Relaxed structures: HgGa2S2Se2

In HgGa2S2Se2, one Hg atom in 5 was replaced by Al, Cd or In. All runs used one cell of 35 atoms, in which the atoms and the lattice relaxed.

Al substituting for Hg in HgGa2S2Se2 (P1), 1 in 5, relaxed in r2SCAN:
35
Lattice="-2.7872 -8.4446 5.322 8.5428 -2.7472 5.2971 -8.4741 2.9689 5.3024" pbc="T T T"
Ga -2.879 0.053 2.656
Se -1.205 -4.231 3.838
S 1.307 -1.254 3.896
S -4.332 -1.19 3.924
Hg 2.931 -2.781 5.239
Ga 0.04 -5.665 5.328
Hg -2.783 -2.674 5.35
Ga 0.066 0.025 5.315
Ga -5.663 0.071 5.297
S -6.995 -1.43 6.569
S -1.3 -6.905 6.711
Se -4.242 -4.352 6.838
Se 1.444 -4.358 6.804
Se 7.034 -4.321 6.794
S -1.17 -1.208 6.81
Se -4.388 1.364 6.905
Ga 0.119 -2.72 7.948
Ga -0.109 -8.378 7.967
Ga -5.697 -2.812 7.975
Se -4.016 -1.423 9.027
S 4.188 -9.588 9.124
Se 1.659 -1.269 9.088
Se -4.034 -7.045 9.155
S -7.168 -4.005 9.227
Se 1.45 -6.953 9.255
S -1.235 -4.044 9.36
Hg -0.017 0.247 10.537
Ga 2.935 -8.385 10.637
Al 0.089 -5.449 10.613
Ga -2.776 -2.74 10.638
Hg -5.644 -5.556 10.652
S 1.645 -9.683 12.005
Se -1.329 -6.861 12
S -4.095 -3.948 12.036
Ga -2.782 -5.324 13.284

Al substituting for Hg in HgGa2S2Se2 (P1), 1 in 5, relaxed in PBEsol:
35
Lattice="-2.7511 -8.3293 5.3061 8.4218 -2.707 5.2801 -8.3568 2.9293 5.2919" pbc="T T T"
Ga -2.839 0.05 2.65
Se -1.167 -4.132 3.797
S 1.269 -1.278 3.866
S -4.291 -1.219 3.892
Hg 2.872 -2.738 5.233
Ga 0.036 -5.583 5.312
Hg -2.748 -2.648 5.33
Ga 0.05 0.023 5.297
Ga -5.575 0.077 5.281
S -6.928 -1.368 6.578
S -1.324 -6.789 6.713
Se -4.141 -4.313 6.846
Se 1.461 -4.323 6.815
Se 6.982 -4.281 6.8
S -1.21 -1.181 6.8
Se -4.272 1.331 6.9
Ga -0.102 -8.267 7.944
Ga 0.105 -2.68 7.93
Ga -5.618 -2.764 7.952
Se -3.949 -1.344 8.99
Se 1.654 -1.205 9.037
S 4.112 -9.506 9.089
Se -3.961 -6.9 9.1
Se 1.467 -6.827 9.199
S -7.093 -3.985 9.182
S -1.264 -4.013 9.309
Ga 2.893 -8.277 10.612
Hg -5.564 -5.46 10.619
Al 0.081 -5.373 10.584
Ga -2.747 -2.687 10.613
S 1.57 -9.532 11.992
Se -1.286 -6.807 11.996
S -4.086 -3.873 12.024
Ga -2.751 -5.258 13.248
Hg -2.755 -8.083 15.824

Al substituting for Hg in HgGa2S2Se2 (P1), 1 in 5, relaxed in HSE06:
35
Lattice="-2.7919 -8.4558 5.3282 8.566 -2.7496 5.3097 -8.4996 2.9887 5.328" pbc="T T T"
Ga -2.886 0.061 2.67
Se -1.215 -4.234 3.848
S 1.325 -1.233 3.924
S -4.324 -1.179 3.962
Ga 0.042 -5.67 5.336
Hg 2.928 -2.783 5.256
Ga 0.062 0.041 5.334
Ga -5.68 0.082 5.32
Hg -2.788 -2.692 5.359
S -7.017 -1.428 6.583
S -1.301 -6.924 6.709
Se 1.445 -4.353 6.815
Se 7.048 -4.309 6.806
S -1.174 -1.229 6.806
Se -4.266 -4.335 6.851
Se -4.408 1.399 6.923
Ga -0.103 -8.376 7.984
Ga -5.719 -2.796 7.998
Ga 0.117 -2.722 7.971
Se -4.053 -1.399 9.068
Se 1.651 -1.268 9.12
S 4.23 -9.598 9.169
Se -4.058 -7.038 9.186
Se 1.448 -6.953 9.279
S -7.175 -3.991 9.271
S -1.232 -4.028 9.396
Al 0.088 -5.445 10.637
Hg -0.006 0.249 10.575
Ga 2.942 -8.391 10.659
Hg -5.658 -5.548 10.686
Ga -2.784 -2.719 10.669
S 1.652 -9.71 12.018
Se -1.335 -6.854 12.027
S -4.097 -3.959 12.058
Ga -2.783 -5.322 13.322

Cd substituting for Hg in HgGa2S2Se2 (P1), 1 in 5, relaxed in r2SCAN:
35
Lattice="-2.7949 -8.4705 5.3024 8.5659 -2.7552 5.278 -8.495 2.9747 5.2787" pbc="T T T"
Ga -2.884 0.05 2.646
Se -1.238 -4.304 3.8
S -4.337 -1.212 3.891
S 1.34 -1.223 3.882
Ga 0.044 -5.685 5.309
Hg -2.819 -2.759 5.276
Hg 2.865 -2.763 5.269
Ga -5.647 0.045 5.298
Ga 0.039 0.038 5.296
S -1.248 -6.965 6.699
S -6.933 -1.254 6.68
S -1.254 -1.239 6.687
Se -4.293 -4.337 6.808
Se 1.385 -4.334 6.803
Se 7.069 -4.337 6.795
Se -4.309 1.389 6.796
Ga 0.001 -8.426 7.946
Ga -5.68 -2.705 7.937
Ga -0.001 -2.697 7.928
Se -4.041 -7.053 9.09
Se 1.624 -7.056 9.1
Se -4.046 -1.331 9.073
Se 1.642 -1.328 9.066
S 4.234 -9.689 9.179
S -7.139 -3.964 9.179
S -1.439 -3.964 9.187
Hg 0.052 0.208 10.538
Ga 2.925 -8.434 10.589
Hg -5.62 -5.512 10.569
Cd 0.074 -5.485 10.564
Ga -2.769 -2.713 10.582
S 1.636 -9.716 11.982
S -4.063 -3.985 11.978
Se -1.416 -7.063 12.07
Ga -2.808 -5.452 13.214

Cd substituting for Hg in HgGa2S2Se2 (P1), 1 in 5, relaxed in PBEsol:
35
Lattice="-2.7554 -8.3506 5.2862 8.4418 -2.7144 5.2631 -8.3731 2.9354 5.2682" pbc="T T T"
Ga -2.843 0.048 2.64
Se -1.196 -4.199 3.766
S -4.3 -1.235 3.863
S 1.296 -1.244 3.854
Ga 0.041 -5.601 5.294
Hg -2.777 -2.714 5.265
Hg 2.825 -2.718 5.255
Ga -5.568 0.047 5.287
Ga 0.036 0.042 5.283
S -1.273 -6.844 6.7
S -6.877 -1.213 6.684
S -1.277 -1.198 6.691
Se -4.19 -4.3 6.812
Se 1.408 -4.297 6.807
Se 7.009 -4.299 6.799
Se -4.205 1.346 6.803
Ga 0 -8.308 7.923
Ga -5.6 -2.667 7.917
Ga 0 -2.659 7.908
Se -3.96 -6.909 9.041
Se 1.625 -6.912 9.049
Se -3.965 -1.267 9.026
Se 1.642 -1.264 9.02
S 4.147 -9.59 9.133
S -7.062 -3.946 9.137
S -1.444 -3.946 9.143
Hg -5.54 -5.426 10.542
Cd 0.07 -5.407 10.536
Hg 0.052 0.214 10.514
Ga 2.88 -8.31 10.56
Ga -2.731 -2.669 10.555
S 1.569 -9.555 11.967
S -4.047 -3.903 11.965
Se -1.356 -6.986 12.063
Ga -2.769 -5.37 13.181

Cd substituting for Hg in HgGa2S2Se2 (P1), 1 in 5, relaxed in HSE06:
35
Lattice="-2.8026 -8.4802 5.3146 8.5849 -2.7516 5.2986 -8.5141 2.9875 5.3083" pbc="T T T"
Ga -2.89 0.054 2.659
Se -1.254 -4.308 3.817
S -4.332 -1.201 3.925
S 1.359 -1.21 3.917
Ga 0.042 -5.685 5.325
Hg -2.825 -2.765 5.297
Hg 2.872 -2.765 5.293
Ga 0.038 0.049 5.319
Ga -5.66 0.055 5.323
S -1.247 -6.986 6.705
S -6.945 -1.259 6.697
S -1.256 -1.249 6.698
Se -4.312 -4.325 6.825
Se 1.379 -4.322 6.821
Se 7.077 -4.325 6.813
Se -4.324 1.411 6.821
Ga 0.003 -8.431 7.971
Ga -5.693 -2.697 7.971
Ga -0.003 -2.689 7.961
Se -4.064 -7.054 9.127
Se 1.619 -7.058 9.135
Se -4.069 -1.319 9.121
Se 1.631 -1.318 9.113
S 4.258 -9.687 9.227
S -7.141 -3.95 9.234
S -1.434 -3.948 9.238
Ga 2.929 -8.433 10.626
Hg -5.632 -5.513 10.61
Cd 0.073 -5.485 10.606
Ga -2.777 -2.699 10.628
Hg 0.055 0.219 10.592
S 1.641 -9.734 12.007
S -4.068 -3.994 12.011
Se -1.429 -7.055 12.112
Ga -2.815 -5.445 13.269

In substituting for Hg in HgGa2S2Se2 (P1), 1 in 5, relaxed in r2SCAN:
35
Lattice="-2.8198 -8.5637 5.2616 8.6634 -2.7921 5.2377 -8.5927 3.0168 5.241" pbc="T T T"
Ga -2.914 0.056 2.627
Se -1.248 -4.359 3.777
S -4.372 -1.213 3.856
S 1.357 -1.229 3.854
Hg -2.843 -2.777 5.243
Hg 2.907 -2.8 5.22
Ga 0.019 0.025 5.234
Ga -5.689 0.063 5.232
Ga 0.049 -5.752 5.27
S -1.251 -7.044 6.647
S -6.981 -1.283 6.618
S -1.252 -1.251 6.648
Se -4.346 -4.375 6.761
Se 1.391 -4.38 6.754
Se 7.142 -4.371 6.75
Se -4.382 1.413 6.758
Ga 0.026 -2.716 7.845
Ga -0.022 -8.535 7.861
Ga -5.733 -2.757 7.901
Se 1.638 -7.174 9.029
Se -4.096 -7.135 9.022
Se -4.097 -1.361 8.998
Se 1.657 -1.349 8.99
S 4.292 -9.784 9.098
S -7.217 -3.997 9.116
S -1.439 -3.972 9.13
Hg 0.045 0.216 10.443
Ga 2.982 -8.553 10.53
Hg -5.684 -5.574 10.503
In 0.083 -5.547 10.474
Ga -2.813 -2.715 10.531
S 1.673 -9.838 11.893
S -4.097 -4.026 11.897
Se -1.46 -7.123 11.978
Ga -2.844 -5.476 13.141

In substituting for Hg in HgGa2S2Se2 (P1), 1 in 5, relaxed in PBEsol:
35
Lattice="-2.7823 -8.44 5.2506 8.5342 -2.7478 5.2259 -8.4674 2.9732 5.2361" pbc="T T T"
Ga -2.87 0.054 2.623
Se -1.209 -4.252 3.745
S 1.314 -1.253 3.828
S -4.33 -1.239 3.83
Hg 2.861 -2.753 5.217
Hg -2.804 -2.734 5.235
Ga 0.013 0.027 5.223
Ga -5.606 0.065 5.223
Ga 0.045 -5.665 5.259
S -6.92 -1.237 6.629
S -1.278 -6.921 6.652
S -1.281 -1.213 6.653
Se -4.24 -4.335 6.773
Se 1.412 -4.34 6.763
Se 7.08 -4.329 6.76
Se -4.273 1.369 6.77
Ga -0.025 -8.414 7.844
Ga 0.023 -2.675 7.831
Ga -5.651 -2.716 7.888
Se 1.652 -1.279 8.95
Se -4.017 -6.985 8.982
Se 1.64 -7.029 8.982
Se -4.02 -1.292 8.961
S 4.202 -9.684 9.062
S -7.137 -3.979 9.082
S -1.45 -3.948 9.091
Hg 0.045 0.22 10.434
Ga 2.934 -8.427 10.511
Hg -5.605 -5.485 10.484
In 0.074 -5.468 10.457
Ga -2.779 -2.667 10.515
S 1.599 -9.672 11.89
S -4.087 -3.947 11.895
Se -1.406 -7.051 11.986
Ga -2.809 -5.396 13.12

In substituting for Hg in HgGa2S2Se2 (P1), 1 in 5, relaxed in HSE06:
35
Lattice="-2.807 -8.5681 5.274 8.685 -2.8075 5.26 -8.6149 3.0509 5.2737" pbc="T T T"
Ga -2.918 0.067 2.641
Se -1.249 -4.357 3.798
S -4.362 -1.193 3.898
S 1.376 -1.215 3.895
Hg 2.911 -2.808 5.24
Ga 0.061 -5.751 5.291
Hg -2.843 -2.78 5.258
Ga 0.019 0.042 5.261
Ga -5.702 0.085 5.26
S -6.993 -1.277 6.635
S -1.233 -7.067 6.657
S -1.251 -1.26 6.657
Se -4.355 -4.35 6.783
Se 1.393 -4.366 6.78
Se 7.156 -4.372 6.772
Se -4.399 1.45 6.784
Ga 0.003 -8.541 7.887
Ga -5.741 -2.735 7.934
Ga 0.028 -2.703 7.881
Se 1.654 -1.339 9.043
Se 1.658 -7.185 9.067
Se -4.099 -7.123 9.065
Se -4.123 -1.334 9.056
S 4.344 -9.796 9.154
S -7.21 -3.965 9.181
S -1.43 -3.943 9.186
Hg -5.681 -5.561 10.538
In 0.093 -5.546 10.497
Hg 0.053 0.224 10.497
Ga 3.01 -8.563 10.568
Ga -2.819 -2.69 10.58
S 1.701 -9.865 11.922
S -4.092 -4.03 11.936
Se -1.451 -7.105 12.025
Ga -2.832 -5.462 13.198
